Orthorhombic Gd2NdAl12 from first principles

The starting structure is that of NdAl4 (Imm2), with the Nd on one of its sites replaced by Gd.

Method
VASP relaxed the atoms and the lattice in PBE+U, with PBE PAW potentials (Al, Nd_3, Gd), a 520 eV cutoff, Gaussian smearing of 0.1 eV, U = 6 eV on Gd f and 7×7×7 k-points along the computed cell's own vectors. The spins are collinear and spin–orbit coupling is left out, so no moment has an orbital part. An atom's moment is the part within a sphere round it, so the atoms' moments needn't add up to the cell's. In a test, a search of spin orders like the one below ended with antiparallel spins for three in four known antiferromagnets, and with parallel ones for seven in eight ferromagnets.

Computing times, on virtual CPUs of a shared server
Method | k-points | Work | Runs | Total CPU time
PBE+U (VASP) | 7×7×7 | 1 cell of 15 atoms, relaxed | 4 | 16 h
A total includes any relaxation, mostly from another method's geometry, and further runs for band edges, spin states, other properties or references, whose cells and meshes can differ.

The 4f electrons of Nd are frozen in the core, as in Nd³⁺, so no computed moment includes theirs. By Hund's rules the free ion has 3.27 μB, from spin and orbit together, and a crystal's field can lower that. The PBE+U formation energy is against the pure elements, each relaxed by the same method, and has no fitted corrections. In a test on known compounds, such values lay typically 0.05 eV per atom from measured enthalpies, and over 0.18 in one case of ten. It doesn't show whether the crystal is stable against other compounds.

Results
Net spin moment of the 15-atom cell, without the 4f electrons of Nd: PBE+U gives 14.53 μB
Formation energy: PBE+U gives −0.261 eV/atom
Volume: PBE+U gives 20.41 Å³ per atom

In PBE+U the state given has parallel spins, and no gap or one of under 0.1 eV. Its spins started with sizes of 7 μB on Gd. The crystal was first relaxed from a start with parallel spins, and one other pattern of signs was then tried at that geometry. The first state is the one given. The other had antiparallel spins that cancel, and lay within 1 meV per atom of Gd of it, above or below. So small a difference leaves the true order open. The relaxation kept the symmetry of the atoms and their starting spins. Any distortions of under 0.02 Å were then averaged out. The crystal started in the space group Imm2 and ended in Immm.

Structure
The crystal is orthorhombic, Immm (No. 71), with a = 4.245 Å, b = 11.452 Å, c = 12.594 Å. These and the sites are of the conventional cell, and the computed one has 15 atoms.

Element | Site | Position | Spin moment in PBE+U, without the 4f electrons of Nd (μB)
Al | 4g | 0, 0.1099, 0 | −0.01
Al | 4h | 1/2, 0.2493, 0 | −0.01
Al | 8l | 0, 0.2515, 0.1662 | 0.00
Al | 8l | 0, 0.1100, 0.3314 | 0.00
Nd | 2d | 0, 1/2, 0 | 0.00
Gd | 4j | 1/2, 0, 0.1651 | 6.94